Relaxed structures: HfZrTa4

In HfZrTa4, every Zr atom was replaced by Sc or Ti. Each began in the structure of HfZrTa4, and the atoms and the lattice relaxed within its symmetry.

HfZrTa4 (F-43m), relaxed in BEEF-vdW (VASP):
{"group": "F-43m", "cell": {"a": 7.868}, "sites": [["Hf", "4a", 0, 0, 0], ["Ta", "16e", 0.125, 0.125, 0.625], ["Zr", "4c", 0.25, 0.25, 0.25]]}

HfZrTa4 (F-43m), relaxed in r2SCAN+rVV10+SOC (our DFT code):
{"group": "F-43m", "cell": {"a": 7.801}, "sites": [["Hf", "4a", 0, 0, 0], ["Ta", "16e", 0.125, 0.125, 0.625], ["Zr", "4c", 0.25, 0.25, 0.25]]}

HfZrTa4 (F-43m), relaxed in HSE06 (our DFT code):
{"group": "F-43m", "cell": {"a": 7.837}, "sites": [["Hf", "4a", 0, 0, 0], ["Ta", "16e", 0.125, 0.125, 0.625], ["Zr", "4c", 0.25, 0.25, 0.25]]}

HfScTa4 (F-43m), relaxed in PBEsol (our DFT code):
{"group": "F-43m", "cell": {"a": 7.787}, "sites": [["Hf", "4a", 0, 0, 0], ["Sc", "4c", 0.25, 0.25, 0.25], ["Ta", "16e", 0.1253, 0.1253, 0.6253]]}

HfScTa4 (F-43m), relaxed in BEEF-vdW (VASP):
{"group": "F-43m", "cell": {"a": 7.891}, "sites": [["Hf", "4a", 0, 0, 0], ["Sc", "4c", 0.25, 0.25, 0.25], ["Ta", "16e", 0.1253, 0.1253, 0.6253]]}

HfScTa4 (F-43m), relaxed in r2SCAN+rVV10+SOC (our DFT code):
{"group": "F-43m", "cell": {"a": 7.825}, "sites": [["Hf", "4a", 0, 0, 0], ["Sc", "4c", 0.25, 0.25, 0.25], ["Ta", "16e", 0.1254, 0.1254, 0.6254]]}

HfScTa4 (F-43m), relaxed in HSE06 (our DFT code):
{"group": "F-43m", "cell": {"a": 7.872}, "sites": [["Hf", "4a", 0, 0, 0], ["Sc", "4c", 0.25, 0.25, 0.25], ["Ta", "16e", 0.1254, 0.1254, 0.6254]]}

HfTiTa4 (F-43m), relaxed in PBEsol (our DFT code):
{"group": "F-43m", "cell": {"a": 7.685}, "sites": [["Hf", "4a", 0, 0, 0], ["Ta", "16e", 0.1251, 0.1251, 0.6251], ["Ti", "4c", 0.25, 0.25, 0.25]]}

HfTiTa4 (F-43m), relaxed in BEEF-vdW (VASP):
{"group": "F-43m", "cell": {"a": 7.787}, "sites": [["Hf", "4a", 0, 0, 0], ["Ta", "16e", 0.1252, 0.1252, 0.6252], ["Ti", "4c", 0.25, 0.25, 0.25]]}

HfTiTa4 (F-43m), relaxed in r2SCAN+rVV10+SOC (our DFT code):
{"group": "F-43m", "cell": {"a": 7.713}, "sites": [["Hf", "4a", 0, 0, 0], ["Ta", "16e", 0.1252, 0.1252, 0.6252], ["Ti", "4c", 0.25, 0.25, 0.25]]}

HfTiTa4 (F-43m), relaxed in HSE06 (our DFT code):
{"group": "F-43m", "cell": {"a": 7.746}, "sites": [["Hf", "4a", 0, 0, 0], ["Ta", "16e", 0.1252, 0.1252, 0.6252], ["Ti", "4c", 0.25, 0.25, 0.25]]}

HfTiTa4 (F-43m), held on the lattice of HfZrTa4, relaxed in r2SCAN (our DFT code):
{"group": "F-43m", "cell": {"a": 7.83}, "sites": [["Hf", "4a", 0, 0, 0], ["Ta", "16e", 0.1252, 0.1252, 0.6252], ["Ti", "4c", 0.25, 0.25, 0.25]]}

HfTiTa4 (F-43m), held on the lattice of HfZrTa4, relaxed in PBEsol (our DFT code):
{"group": "F-43m", "cell": {"a": 7.765}, "sites": [["Hf", "4a", 0, 0, 0], ["Ta", "16e", 0.1252, 0.1252, 0.6252], ["Ti", "4c", 0.25, 0.25, 0.25]]}

HfTiTa4 (F-43m), held on the lattice of HfZrTa4, relaxed in BEEF-vdW (VASP):
{"group": "F-43m", "cell": {"a": 7.868}, "sites": [["Hf", "4a", 0, 0, 0], ["Ta", "16e", 0.1252, 0.1252, 0.6252], ["Ti", "4c", 0.25, 0.25, 0.25]]}

HfTiTa4 (F-43m), held on the lattice of HfZrTa4, relaxed in r2SCAN+rVV10+SOC (our DFT code):
{"group": "F-43m", "cell": {"a": 7.801}, "sites": [["Hf", "4a", 0, 0, 0], ["Ta", "16e", 0.1252, 0.1252, 0.6252], ["Ti", "4c", 0.25, 0.25, 0.25]]}

HfTiTa4 (F-43m), held on the lattice of HfZrTa4, relaxed in HSE06 (our DFT code):
{"group": "F-43m", "cell": {"a": 7.837}, "sites": [["Hf", "4a", 0, 0, 0], ["Ta", "16e", 0.1253, 0.1253, 0.6253], ["Ti", "4c", 0.25, 0.25, 0.25]]}
